Computed properties of CsTlTiF6 (P312)

This crystal was derived from CsTlZrF6 (P312) by replacing Zr by Ti.

Our DFT code relaxed the cell in r2SCAN, with our DFT code's soft PAW datasets, plane waves to 500 eV, Gaussian smearing of 0.02 eV. That geometry also served for the hybrid HSE06 (VASP). A copy was also relaxed with PBEsol (our DFT code).

Computing times, on virtual CPUs of a shared AMD EPYC server
Method | k-points | One run
r2SCAN (our DFT code) | 4×4×4 | 37 s on 1 CPU
PBEsol (our DFT code) | 4×4×4 | 19 s on 1 CPU
rSCAN (GPAW) | 4×4×4 | not given
B3PW91 (VASP) | 2×2×2 | not given
HSE06 (VASP) | 2×2×2 | not given
HSE06+BSE (VASP) | 4×4×4 | not given
One run is the wall time to compute the 9-atom cell from scratch, at fixed geometry with those k-points, plus any analysis of its bands, orbitals and charges, which differs between methods. The time of a method with +BSE in its name includes its semilocal bands and screening, but not the run whose gap it borrows.

A machine-learned potential finds that this structure, once disturbed, distorts and gains at least 17 meV per atom. Spin-orbit coupling is left out of the properties listed below, though the crystal holds Tl.

The crystal is trigonal (P312). Its primitive cell in extended XYZ format, in Å:
9
Lattice="6.4531 0 0 -3.2266 5.5886 0 0 0 5.5705" pbc="T T T"
F 2.452 0.527 3.855
F 4.771 1.86 3.855
F 2.457 3.202 3.855
F 3.997 3.202 1.715
F 4.001 0.527 1.715
F 1.682 1.86 1.715
Ti 3.227 1.863 2.785
Cs 0 0 0
Tl 0 3.726 2.785

Cs has 6 F at 3.04 Å; Ti has 6 F at 1.88 Å; Tl has 6 F at 2.73 Å.

Property | Method and value
Band gap (eV) | r2SCAN gives 4.25, HSE06 gives 5.26, PBEsol gives 3.88
Formation energy (eV/atom) | r2SCAN gives −3.225, PBEsol gives −2.996
Volume per atom (Å³) | r2SCAN gives 22.32, PBEsol gives 22.27
Bulk modulus (GPa) | PBEsol gives 17
Mean electronic permittivity | r2SCAN gives 2.27, PBEsol gives 2.36
Shear modulus (GPa) | PBEsol gives 5

In r2SCAN the gap is nearly direct; the valence edge is mainly Tl s and F p; the conduction edge is mainly Ti d. Excitons were added by the Bethe-Salpeter equation (HSE06+BSE, in VASP), on PBEsol bands moved rigidly to the gap of HSE06. In tests, such excitons' binding energies lay up to 35% above those of published calculations. The ions are held still. In a polar crystal their screening weakens the real binding, at times severalfold if it is well under 1 eV. The equation's k-mesh and limited bands can put its refractive index 5% off, or 10% near the absorption edge. HSE06's gap is often 1 to 3 eV too narrow in a wide-gap crystal, and about 1 eV in a thin film, which puts the excitons too low by as much, and an index up to 15% too high. In HSE06+BSE, the lowest direct exciton's binding energy is 2.44 eV, the lowest bright exciton's energy is 2.99 eV and the mean refractive index at 589 nm is 1.74. The binding energy counts from the smallest direct gap, and that exciton is dark or weak.

At 0 K, r2SCAN finds it unstable, with imaginary vibration at the zone centre (down to 46i cm⁻¹).